Relaxed structures: BeHfSi

Films of BeHfSi with (11-20) faces were cut to different thicknesses. Each has the bulk's composition, and bare surfaces. The in-plane lattice was held at the bulk's, and all atoms relaxed.

BeHfSi (P63/mmc), relaxed in GAM (VASP):
{"group": "P6_3/mmc", "cell": {"a": 3.66, "c": 6.841}, "sites": [["Be", "2c", "1/3", "2/3", 0.25], ["Hf", "2a", 0, 0, 0], ["Si", "2d", "1/3", "2/3", 0.75]]}

The (11-20) surface of BeHfSi (P63/mmc), 3.7 Å film, relaxed in r2SCAN (our DFT code):
12
Lattice="7.1161 0 0 0 6.3956 0 0 0 14.8435" pbc="T T F"
Be 5.337 1.124 6.391
Si 1.779 1.211 6.371
Si 5.337 5.185 6.371
Be 1.779 5.271 6.391
Hf 0 3.198 6.893
Hf 3.558 3.198 6.893
Hf 0 0 7.951
Hf 3.558 0 7.951
Si 5.337 1.987 8.473
Be 1.779 2.073 8.452
Be 5.337 4.322 8.452
Si 1.779 4.408 8.473

The (11-20) surface of BeHfSi (P63/mmc), 3.7 Å film, relaxed in PBEsol (our DFT code):
12
Lattice="7.0526 0 0 0 6.3786 0 0 0 14.8435" pbc="T T F"
Be 5.289 1.122 6.393
Si 1.763 1.209 6.374
Si 5.289 5.17 6.374
Be 1.763 5.256 6.393
Hf 0 3.189 6.89
Hf 3.526 3.189 6.89
Hf 0 0 7.953
Hf 3.526 0 7.953
Si 5.289 1.981 8.469
Be 1.763 2.067 8.45
Be 5.289 4.311 8.45
Si 1.763 4.398 8.469

The (11-20) surface of BeHfSi (P63/mmc), 3.7 Å film, relaxed in GAM (VASP):
12
Lattice="6.8409 0 0 0 6.3395 0 0 0 14.8435" pbc="T T F"
Si 1.71 1.194 6.318
Si 5.131 5.145 6.318
Be 5.131 1.148 6.369
Be 1.71 5.191 6.369
Hf 0 3.17 6.869
Hf 3.42 3.17 6.869
Hf 0 0 7.975
Hf 3.42 0 7.975
Be 1.71 2.022 8.474
Si 5.131 1.975 8.526
Be 5.131 4.318 8.474
Si 1.71 4.364 8.526

The (11-20) surface of BeHfSi (P63/mmc), 5.5 Å film, relaxed in r2SCAN (our DFT code):
18
Lattice="7.1161 0 0 0 6.3956 0 0 0 16.6871" pbc="T T F"
Si 1.779 1.152 6.377
Si 5.337 5.244 6.377
Be 5.337 1.044 6.49
Be 1.779 5.352 6.49
Hf 0 3.198 6.668
Hf 3.558 3.198 6.668
Hf 0 0 8.344
Hf 3.558 0 8.344
Be 1.779 2.098 8.344
Si 5.337 2.119 8.344
Si 1.779 4.277 8.344
Be 5.337 4.297 8.344
Hf 0 3.198 10.019
Hf 3.558 3.198 10.019
Be 5.337 1.044 10.197
Be 1.779 5.352 10.197
Si 1.779 1.152 10.31
Si 5.337 5.244 10.31

The (11-20) surface of BeHfSi (P63/mmc), 5.5 Å film, relaxed in PBEsol (our DFT code):
18
Lattice="7.0526 0 0 0 6.3786 0 0 0 16.6871" pbc="T T F"
Si 1.763 1.134 6.381
Be 5.289 1.075 6.445
Si 5.289 5.244 6.381
Be 1.763 5.303 6.445
Hf 0 3.189 6.628
Hf 3.526 3.189 6.628
Hf 0 0 8.344
Hf 3.526 0 8.344
Be 1.763 2.076 8.344
Si 5.289 2.122 8.344
Si 1.763 4.256 8.344
Be 5.289 4.303 8.344
Hf 0 3.189 10.06
Hf 3.526 3.189 10.06
Be 5.289 1.075 10.242
Be 1.763 5.303 10.242
Si 1.763 1.134 10.306
Si 5.289 5.244 10.306

The (11-20) surface of BeHfSi (P63/mmc), 5.5 Å film, relaxed in GAM (VASP):
18
Lattice="6.8409 0 0 0 6.3395 0 0 0 16.6871" pbc="T T F"
Si 1.71 1.109 6.356
Be 5.131 1.081 6.41
Si 5.131 5.23 6.356
Be 1.71 5.258 6.41
Hf 0 3.17 6.622
Hf 3.42 3.17 6.622
Hf 0 0 8.344
Hf 3.42 0 8.344
Be 1.71 2.056 8.344
Si 5.131 2.112 8.344
Si 1.71 4.228 8.344
Be 5.131 4.284 8.344
Hf 0 3.17 10.065
Hf 3.42 3.17 10.065
Si 1.71 1.109 10.331
Be 5.131 1.081 10.277
Si 5.131 5.23 10.331
Be 1.71 5.258 10.277

The (11-20) surface of BeHfSi (P63/mmc), 7.4 Å film, relaxed in r2SCAN (our DFT code):
24
Lattice="7.1161 0 0 0 6.3956 0 0 0 18.5306" pbc="T T F"
Be 5.337 1.091 6.434
Si 1.779 1.153 6.375
Si 5.337 5.243 6.375
Be 1.779 5.305 6.434
Hf 0 3.198 6.664
Hf 3.558 3.198 6.664
Hf 0 0 8.268
Hf 3.558 0 8.268
Be 1.779 2.109 8.339
Si 5.337 2.137 8.341
Si 1.779 4.259 8.341
Be 5.337 4.287 8.339
Si 1.779 1.061 10.189
Be 5.337 1.089 10.191
Be 1.779 5.307 10.191
Si 5.337 5.335 10.189
Hf 0 3.198 10.262
Hf 3.558 3.198 10.262
Hf 0 0 11.867
Hf 3.558 0 11.867
Be 1.779 2.107 12.097
Be 5.337 4.288 12.097
Si 5.337 2.045 12.156
Si 1.779 4.35 12.156

The (11-20) surface of BeHfSi (P63/mmc), 7.4 Å film, relaxed in PBEsol (our DFT code):
24
Lattice="7.0526 0 0 0 6.3786 0 0 0 18.5306" pbc="T T F"
Si 1.763 1.15 6.378
Be 5.289 1.09 6.442
Si 5.289 5.229 6.378
Be 1.763 5.289 6.442
Hf 0 3.189 6.67
Hf 3.526 3.189 6.67
Hf 0 0 8.277
Hf 3.526 0 8.277
Be 1.763 2.102 8.339
Si 5.289 2.132 8.348
Si 1.763 4.247 8.348
Be 5.289 4.276 8.339
Si 1.763 1.057 10.182
Be 5.289 1.087 10.192
Be 1.763 5.292 10.192
Si 5.289 5.321 10.182
Hf 0 3.189 10.253
Hf 3.526 3.189 10.253
Hf 0 0 11.861
Hf 3.526 0 11.861
Be 1.763 2.1 12.089
Be 5.289 4.279 12.089
Si 5.289 2.039 12.152
Si 1.763 4.339 12.152

The (11-20) surface of BeHfSi (P63/mmc), 7.4 Å film, relaxed in GAM (VASP):
24
Lattice="6.8409 0 0 0 6.3395 0 0 0 18.5306" pbc="T T F"
Si 1.71 1.122 6.321
Si 5.131 5.217 6.321
Be 5.131 1.09 6.42
Be 1.71 5.25 6.42
Hf 0 3.17 6.65
Hf 3.42 3.17 6.65
Hf 0 0 8.307
Hf 3.42 0 8.307
Be 1.71 2.076 8.31
Be 5.131 4.264 8.31
Si 5.131 2.117 8.374
Si 1.71 4.223 8.374
Si 1.71 1.053 10.157
Be 5.131 1.094 10.221
Hf 0 3.17 10.224
Hf 3.42 3.17 10.224
Be 1.71 5.245 10.221
Si 5.131 5.286 10.157
Hf 0 0 11.881
Hf 3.42 0 11.881
Be 1.71 2.08 12.111
Be 5.131 4.26 12.111
Si 5.131 2.047 12.209
Si 1.71 4.292 12.209

The (11-20) surface of BeHfSi (P63/mmc), 9.2 Å film, relaxed in r2SCAN (our DFT code):
30
Lattice="7.1161 0 0 0 6.3956 0 0 0 20.3741" pbc="T T F"
Si 1.779 1.144 6.368
Be 5.337 1.089 6.415
Be 1.779 5.307 6.415
Si 5.337 5.252 6.368
Hf 0 3.198 6.662
Hf 3.558 3.198 6.662
Hf 0 0 8.266
Hf 3.558 0 8.266
Be 1.779 2.109 8.332
Si 5.337 2.121 8.318
Si 1.779 4.274 8.318
Be 5.337 4.287 8.332
Si 1.779 1.056 10.187
Be 5.337 1.072 10.187
Hf 0 3.198 10.187
Hf 3.558 3.198 10.187
Be 1.779 5.324 10.187
Si 5.337 5.34 10.187
Be 1.779 2.109 12.042
Be 5.337 4.287 12.042
Hf 0 0 12.108
Hf 3.558 0 12.108
Si 5.337 2.121 12.056
Si 1.779 4.274 12.056
Hf 0 3.198 13.712
Hf 3.558 3.198 13.712
Si 1.779 1.144 14.006
Be 5.337 1.089 13.959
Be 1.779 5.307 13.959
Si 5.337 5.252 14.006

The (11-20) surface of BeHfSi (P63/mmc), 9.2 Å film, relaxed in PBEsol (our DFT code):
30
Lattice="7.0526 0 0 0 6.3786 0 0 0 20.3741" pbc="T T F"
Si 1.763 1.146 6.374
Be 5.289 1.092 6.42
Si 5.289 5.233 6.374
Be 1.763 5.287 6.42
Hf 0 3.189 6.67
Hf 3.526 3.189 6.67
Hf 0 0 8.287
Hf 3.526 0 8.287
Be 1.763 2.1 8.335
Si 5.289 2.116 8.326
Si 1.763 4.262 8.326
Be 5.289 4.278 8.335
Si 1.763 1.054 10.187
Be 5.289 1.07 10.187
Hf 0 3.189 10.187
Hf 3.526 3.189 10.187
Be 1.763 5.309 10.187
Si 5.289 5.325 10.187
Be 1.763 2.1 12.039
Si 5.289 2.116 12.048
Si 1.763 4.262 12.048
Be 5.289 4.278 12.039
Hf 0 0 12.087
Hf 3.526 0 12.087
Hf 0 3.189 13.704
Hf 3.526 3.189 13.704
Si 1.763 1.146 14
Be 5.289 1.092 13.954
Si 5.289 5.233 14
Be 1.763 5.287 13.954

The (11-20) surface of BeHfSi (P63/mmc), 9.2 Å film, relaxed in GAM (VASP):
30
Lattice="6.8409 0 0 0 6.3395 0 0 0 20.3741" pbc="T T F"
Si 1.71 1.115 6.336
Si 5.131 5.224 6.336
Be 5.131 1.095 6.406
Be 1.71 5.245 6.406
Hf 0 3.17 6.645
Hf 3.42 3.17 6.645
Hf 0 0 8.321
Hf 3.42 0 8.321
Be 1.71 2.075 8.324
Be 5.131 4.265 8.324
Si 5.131 2.116 8.359
Si 1.71 4.223 8.359
Si 1.71 1.058 10.187
Be 5.131 1.058 10.187
Hf 0 3.17 10.187
Hf 3.42 3.17 10.187
Be 1.71 5.282 10.187
Si 5.131 5.282 10.187
Si 5.131 2.116 12.016
Si 1.71 4.223 12.016
Hf 0 0 12.053
Hf 3.42 0 12.053
Be 1.71 2.075 12.05
Be 5.131 4.265 12.05
Hf 0 3.17 13.729
Hf 3.42 3.17 13.729
Si 1.71 1.115 14.038
Be 5.131 1.095 13.968
Be 1.71 5.245 13.968
Si 5.131 5.224 14.038
